Relaxed structures: Au6Cu5In

Films of Au6Cu5In with (001) faces were cut to different thicknesses. Each has the bulk's composition, and bare surfaces. Indices refer to the conventional cell of the ordered crystal (P2/m). On the cubic axes of the simpler crystal in which Cu and In aren't told apart, (001) is of the type {110}. The in-plane lattice was held at the bulk's, and all atoms relaxed.

Au6Cu5In (P2/m), relaxed in PBEsol:
{"group": "P2/m", "cell": {"a": 4.47, "b": 6.072, "c": 6.736, "beta": 100.08}, "sites": [["Au", "2j", 0.5, 0.2362, 0], ["Au", "4o", 0.1981, 0.2437, 0.3496], ["Cu", "1a", 0, 0, 0], ["Cu", "2m", 0.305, 0, 0.6766], ["Cu", "2n", 0.3144, 0.5, 0.6712], ["In", "1b", 0, 0.5, 0]]}

Au6Cu5In (P2/m), relaxed in r2SCAN+rVV10:
{"group": "P2/m", "cell": {"a": 4.476, "b": 6.093, "c": 6.761, "beta": 100.61}, "sites": [["Au", "2j", 0.5, 0.236, 0], ["Au", "4o", 0.1963, 0.2438, 0.3492], ["Cu", "1a", 0, 0, 0], ["Cu", "2m", 0.3068, 0, 0.6758], ["Cu", "2n", 0.3157, 0.5, 0.671], ["In", "1b", 0, 0.5, 0]]}

The (001) surface of Au6Cu5In (P2/m), 6.6 Å film, relaxed in r2SCAN:
12
Lattice="4.4986 0 0 0 6.1346 0 0 0 17.6406" pbc="T T F"
Au 1.648 1.476 6.519
Au 1.648 4.658 6.519
Cu 3.94 0 6.632
Cu 3.913 3.067 6.674
Cu 1.307 0 8.82
Au 3.557 1.438 8.82
In 1.307 3.067 8.82
Au 3.557 4.696 8.82
Cu 3.173 0 11.008
Cu 3.2 3.067 10.967
Au 0.966 1.476 11.122
Au 0.966 4.658 11.122

The (001) surface of Au6Cu5In (P2/m), 6.6 Å film, relaxed in PBEsol:
12
Lattice="4.4727 0 0 0 6.0669 0 0 0 17.6406" pbc="T T F"
Au 1.659 1.46 6.545
Au 1.659 4.607 6.545
Cu 3.934 0 6.639
Cu 3.902 3.033 6.679
Cu 1.3 0 8.82
Au 3.536 1.424 8.82
In 1.3 3.033 8.82
Au 3.536 4.643 8.82
Cu 3.138 0 11.002
Cu 3.17 3.033 10.961
Au 0.941 1.46 11.095
Au 0.941 4.607 11.095

The (001) surface of Au6Cu5In (P2/m), 13.3 Å film, relaxed in r2SCAN:
24
Lattice="4.4986 0 0 0 6.1346 0 0 0 24.2745" pbc="T T F"
Au 1.7 1.454 6.494
Au 1.7 4.681 6.494
Cu 3.975 0 6.626
Cu 3.946 3.067 6.681
Cu 1.388 0 8.82
Au 3.641 1.441 8.842
In 1.399 3.067 8.755
Au 3.641 4.694 8.842
Cu 3.189 0 11.005
Cu 3.23 3.067 11.027
Au 0.956 1.502 11.11
Au 0.956 4.633 11.11
Au 2.966 1.502 13.165
Cu 0.692 3.067 13.248
Au 2.966 4.633 13.165
Cu 0.732 0 13.27
Au 0.281 1.441 15.432
Au 0.281 4.694 15.432
Cu 2.534 0 15.454
In 2.522 3.067 15.519
Cu 4.446 0 17.649
Cu 4.474 3.067 17.594
Au 2.222 1.454 17.78
Au 2.222 4.681 17.78

The (001) surface of Au6Cu5In (P2/m), 13.3 Å film, relaxed in PBEsol:
24
Lattice="4.4727 0 0 0 6.0669 0 0 0 24.2745" pbc="T T F"
Au 1.709 1.447 6.549
Au 1.709 4.62 6.549
Cu 3.974 0 6.639
Cu 3.945 3.033 6.688
Au 3.613 1.428 8.835
In 1.376 3.033 8.81
Au 3.613 4.639 8.835
Cu 1.368 0 8.862
Cu 3.114 0 10.97
Cu 3.163 3.033 11.001
Au 0.9 1.482 11.143
Au 0.9 4.584 11.143
Au 2.999 1.482 13.132
Au 2.999 4.584 13.132
Cu 0.785 0 13.304
Cu 0.736 3.033 13.274
Cu 2.532 0 15.413
Au 0.287 1.428 15.439
Au 0.287 4.639 15.439
In 2.524 3.033 15.464
Cu 4.398 0 17.635
Cu 4.427 3.033 17.587
Au 2.191 1.447 17.726
Au 2.191 4.62 17.726

The (001) surface of Au6Cu5In (P2/m), 19.9 Å film, relaxed in r2SCAN:
36
Lattice="4.4986 0 0 0 6.1346 0 0 0 30.9084" pbc="T T F"
Au 1.679 1.458 6.475
Au 1.679 4.677 6.475
Cu 3.959 0 6.588
Cu 3.931 3.067 6.648
In 1.371 3.067 8.748
Cu 1.362 0 8.81
Au 3.616 1.44 8.804
Au 3.616 4.694 8.804
Cu 3.151 0 10.955
Cu 3.198 3.067 10.983
Au 0.927 1.503 11.105
Au 0.927 4.632 11.105
Au 3.047 1.494 13.126
Au 3.047 4.641 13.126
Cu 0.815 0 13.283
Cu 0.772 3.067 13.256
Cu 2.615 0 15.454
Au 0.365 1.444 15.454
In 2.615 3.067 15.454
Au 0.365 4.69 15.454
Cu 4.414 0 17.626
Cu 4.457 3.067 17.652
Au 2.182 1.494 17.783
Au 2.182 4.641 17.783
Au 4.302 1.503 19.804
Au 4.302 4.632 19.804
Cu 2.031 3.067 19.926
Cu 2.079 0 19.954
Cu 3.867 0 22.099
Au 1.613 1.44 22.105
Au 1.613 4.694 22.105
In 3.858 3.067 22.161
Cu 1.27 0 24.32
Cu 1.298 3.067 24.26
Au 3.551 1.458 24.433
Au 3.551 4.677 24.433

The (001) surface of Au6Cu5In (P2/m), 19.9 Å film, relaxed in PBEsol:
36
Lattice="4.4727 0 0 0 6.0669 0 0 0 30.9084" pbc="T T F"
Au 1.704 1.451 6.543
Au 1.704 4.616 6.543
Cu 3.972 0 6.634
Cu 3.943 3.033 6.68
Au 3.599 1.428 8.831
In 1.363 3.033 8.807
Au 3.599 4.639 8.831
Cu 1.356 0 8.851
Cu 3.11 0 10.968
Cu 3.159 3.033 10.998
Au 0.899 1.483 11.136
Au 0.899 4.583 11.136
Au 3.039 1.478 13.134
Au 3.039 4.588 13.134
Cu 0.823 0 13.305
Cu 0.78 3.033 13.276
Cu 2.6 0 15.454
Au 0.363 1.433 15.454
In 2.6 3.033 15.454
Au 0.363 4.634 15.454
Cu 4.376 0 17.603
Cu 4.42 3.033 17.632
Au 2.16 1.478 17.775
Au 2.16 4.588 17.775
Au 4.3 1.483 19.772
Au 4.3 4.583 19.772
Cu 2.089 0 19.94
Cu 2.04 3.033 19.911
Cu 3.844 0 22.057
Au 1.6 1.428 22.077
In 3.837 3.033 22.101
Au 1.6 4.639 22.077
Cu 1.256 3.033 24.229
Cu 1.227 0 24.274
Au 3.495 1.451 24.366
Au 3.495 4.616 24.366

The (001) surface of Au6Cu5In (P2/m), 19.9 Å film, relaxed in r2SCAN+rVV10:
36
Lattice="4.4766 0 0 0 6.0929 0 0 0 30.9084" pbc="T T F"
Au 1.672 1.455 6.511
Au 1.672 4.638 6.511
Cu 3.94 0 6.616
Cu 3.914 3.046 6.671
Cu 1.359 0 8.833
Au 3.601 1.433 8.828
In 1.366 3.046 8.782
Au 3.601 4.66 8.828
Cu 3.143 0 10.973
Cu 3.188 3.046 10.999
Au 0.928 1.492 11.123
Au 0.928 4.601 11.123
Au 3.036 1.485 13.136
Au 3.036 4.608 13.136
Cu 0.814 0 13.293
Cu 0.773 3.046 13.267
Cu 2.602 0 15.454
Au 0.364 1.437 15.454
In 2.602 3.046 15.454
Au 0.364 4.656 15.454
Cu 4.39 0 17.616
Cu 4.431 3.046 17.642
Au 2.168 1.485 17.772
Au 2.168 4.608 17.772
Au 4.276 1.492 19.786
Au 4.276 4.601 19.786
Cu 2.061 0 19.935
Cu 2.016 3.046 19.91
Cu 3.845 0 22.075
Au 1.602 1.433 22.081
In 3.838 3.046 22.127
Au 1.602 4.66 22.081
Cu 1.29 3.046 24.238
Cu 1.264 0 24.292
Au 3.531 1.455 24.397
Au 3.531 4.638 24.397
